Relaxed structures: Ga4PAs3

One point defect at a time was put into Ga4PAs3: As-on-P antisite (site 1 of 2); As-on-Ga antisite (site 1 of 8). The perfect cell has 32 atoms. Its lattice was held, and the atoms relaxed.

Ga4PAs3 (Cm), relaxed in r2SCAN:
{"group": "Cm", "cell": {"a": 26.016, "b": 3.969, "c": 6.872, "beta": 95.03}, "sites": [["As", "2a", 0.0942, 0, 0.0332], ["As", "2a", 0.2182, 0.5, 0.9048], ["As", "2a", 0.3418, 0.5, 0.2825], ["As", "2a", 0.344, 0, 0.7795], ["As", "2a", 0.4684, 0, 0.1581], ["As", "2a", 0.4707, 0.5, 0.6548], ["Ga", "2a", 0.0001, 0, 0.0011], ["Ga", "2a", 0.0035, 0.5, 0.4999], ["Ga", "2a", 0.124, 0.5, 0.8675], ["Ga", "2a", 0.126, 0, 0.3823], ["Ga", "2a", 0.2471, 0.5, 0.2561], ["Ga", "2a", 0.2494, 0, 0.743], ["Ga", "2a", 0.3738, 0, 0.1262], ["Ga", "2a", 0.3762, 0.5, 0.6237], ["P", "2a", 0.0951, 0.5, 0.5298], ["P", "2a", 0.2176, 0, 0.4076]]}

Ga4PAs3 (Cm), relaxed in PBEsol:
{"group": "Cm", "cell": {"a": 25.971, "b": 3.963, "c": 6.861, "beta": 95.03}, "sites": [["As", "2a", 0.0942, 0, 0.0334], ["As", "2a", 0.2182, 0.5, 0.9048], ["As", "2a", 0.3416, 0.5, 0.2825], ["As", "2a", 0.3441, 0, 0.7793], ["As", "2a", 0.4683, 0, 0.1583], ["As", "2a", 0.4709, 0.5, 0.6547], ["Ga", "2a", 0, 0, 0.0013], ["Ga", "2a", 0.0037, 0.5, 0.4997], ["Ga", "2a", 0.1239, 0.5, 0.8672], ["Ga", "2a", 0.126, 0, 0.3826], ["Ga", "2a", 0.2469, 0.5, 0.2564], ["Ga", "2a", 0.2495, 0, 0.7427], ["Ga", "2a", 0.3737, 0, 0.1263], ["Ga", "2a", 0.3763, 0.5, 0.6236], ["P", "2a", 0.0952, 0.5, 0.5295], ["P", "2a", 0.2176, 0, 0.4077]]}

A neutral As-on-P antisite (site 1 of 2) in Ga4PAs3 (Cm), 32-atom cell, relaxed in r2SCAN:
32
Lattice="-0.604 -3.969 6.8458 0.604 -3.969 -6.8458 13.0079 1.9845 0.002" pbc="T T T"
Ga 6.98 -1.984 -5.083
As 1.175 -3.959 -4.487
Ga 3.609 -3.963 -4.272
As 10.859 -3.969 -3.623
Ga 13.29 -3.969 -3.414
P 7.578 -1.976 -2.783
Ga 9.939 -1.945 -2.595
As 4.287 -3.969 -1.933
Ga 6.734 -3.969 -1.752
As 0.931 -5.952 -1.068
As 0.916 -1.986 -1.082
Ga 3.365 -5.951 -0.854
Ga 3.355 -1.987 -0.862
As 10.578 -5.951 -0.227
As 10.578 -1.987 -0.227
Ga 13.005 -1.982 -0.008
As 7.261 -0.002 0.642
As 7.273 -3.968 0.652
Ga 9.697 -3.968 0.908
Ga 9.687 -0.001 0.86
As 3.945 -5.953 1.512
As 3.926 -1.985 1.51
Ga 6.363 -1.985 1.761
As 0.567 -3.979 2.357
Ga 3 -3.975 2.57
P 10.249 -3.969 3.22
Ga 12.615 -3.969 3.428
P 6.97 -1.993 4.061
Ga 9.333 -2.024 4.25
As 3.663 -3.969 4.911
Ga 6.099 -3.969 5.092
Ga -0.604 -3.971 6.837

A neutral As-on-P antisite (site 1 of 2) in Ga4PAs3 (Cm), 32-atom cell, relaxed in PBEsol:
32
Lattice="-0.6025 -3.9631 6.8342 0.6025 -3.9631 -6.8342 12.9853 1.9815 0.0029" pbc="T T T"
Ga 6.969 -1.982 -5.072
As 1.169 -3.951 -4.479
Ga 3.6 -3.956 -4.264
As 10.839 -3.963 -3.614
Ga 13.266 -3.963 -3.406
P 7.565 -1.972 -2.777
Ga 9.92 -1.94 -2.591
As 4.284 -3.963 -1.93
Ga 6.727 -3.962 -1.75
As 0.933 -5.943 -1.066
As 0.917 -1.983 -1.081
Ga 3.363 -5.942 -0.852
Ga 3.352 -1.985 -0.861
As 10.559 -5.942 -0.227
As 10.559 -1.985 -0.227
Ga 12.983 -1.979 -0.008
As 7.248 -0.002 0.641
As 7.259 -3.961 0.651
Ga 9.681 -3.962 0.909
Ga 9.672 -0.001 0.86
As 3.939 -5.944 1.511
As 3.917 -1.982 1.509
Ga 6.35 -1.981 1.76
As 0.563 -3.975 2.353
Ga 2.992 -3.97 2.565
P 10.229 -3.963 3.216
Ga 12.588 -3.963 3.425
P 6.958 -1.99 4.054
Ga 9.315 -2.023 4.242
As 3.659 -3.963 4.902
Ga 6.091 -3.963 5.082
Ga -0.602 -3.965 6.824

A neutral As-on-Ga antisite (site 1 of 8) in Ga4PAs3 (Cm), 32-atom cell, relaxed in r2SCAN:
32
Lattice="-0.604 -3.969 6.8458 0.604 -3.969 -6.8458 13.0079 1.9845 0.002" pbc="T T T"
Ga 6.977 -1.982 -5.082
As 1.194 -3.967 -4.385
Ga 3.625 -3.964 -4.254
P 10.85 -3.973 -3.621
Ga 13.212 -3.979 -3.427
P 7.611 -1.979 -2.79
Ga 9.97 -1.981 -2.614
As 4.359 -3.965 -1.937
Ga 6.784 -3.969 -1.751
As 0.993 -5.858 -1.135
As 0.982 -2.074 -1.134
Ga 3.413 -5.934 -0.871
Ga 3.4 -2.001 -0.876
As 10.393 -5.957 -0.229
As 10.578 -1.986 -0.222
Ga 13.004 -1.984 0.004
As 7.253 -3.952 0.664
As 7.237 -0.018 0.661
Ga 9.668 -3.95 0.925
Ga 9.659 -0.024 0.922
As 3.933 -5.951 1.511
As 3.892 -1.988 1.507
Ga 6.312 -1.988 1.762
As 0.556 -3.971 2.366
Ga 2.992 -3.975 2.579
P 10.253 -3.966 3.225
Ga 12.606 -3.959 3.419
P 6.976 -1.99 4.038
Ga 9.329 -1.989 4.214
As 3.693 -3.97 4.91
Ga 6.14 -3.97 5.093
As 12.384 -1.981 6.828

A neutral As-on-Ga antisite (site 1 of 8) in Ga4PAs3 (Cm), 32-atom cell, relaxed in PBEsol:
32
Lattice="-0.6025 -3.9631 6.8342 0.6025 -3.9631 -6.8342 12.9853 1.9815 0.0029" pbc="T T T"
Ga 6.96 -1.978 -5.072
As 1.177 -3.956 -4.361
Ga 3.61 -3.958 -4.248
P 10.821 -3.958 -3.614
Ga 13.171 -3.976 -3.414
P 7.59 -1.977 -2.784
Ga 9.942 -1.972 -2.612
As 4.342 -3.971 -1.933
Ga 6.769 -3.966 -1.751
As 0.985 -2.099 -1.156
As 0.966 -5.879 -1.118
Ga 3.395 -5.936 -0.864
Ga 3.4 -2.002 -0.877
As 10.435 -5.931 -0.228
As 10.551 -1.972 -0.225
Ga 12.969 -1.99 0.007
As 0.009 -0.032 -0.011
As 7.245 -3.951 0.659
As 7.236 -0.008 0.657
Ga 9.659 -3.934 0.925
Ga 9.656 -0.007 0.919
As 3.921 -5.942 1.512
As 3.892 -1.981 1.505
Ga 6.316 -1.981 1.76
As 0.554 -3.956 2.361
Ga 2.988 -3.965 2.575
P 10.223 -3.953 3.222
Ga 12.566 -3.938 3.403
P 6.972 -1.986 4.036
Ga 9.321 -1.977 4.205
As 3.689 -3.965 4.902
Ga 6.134 -3.962 5.083
